Relaxed structures: BaSrSi4

In BaSrSi4, every Sr atom was replaced by Ca or Eu. Each began in the structure of BaSrSi4, and the atoms and the lattice relaxed within its symmetry.

BaCaSi4 (P-3m1), held on the lattice of BaSrSi4, relaxed in PBE:
{"group": "P-3m1", "cell": {"a": 4.032, "c": 10.453}, "sites": [["Ba", "1a", 0, 0, 0], ["Ca", "1b", 0, 0, 0.5], ["Si", "2d", "1/3", "2/3", 0.3035], ["Si", "2d", "1/3", "2/3", 0.7726]]}
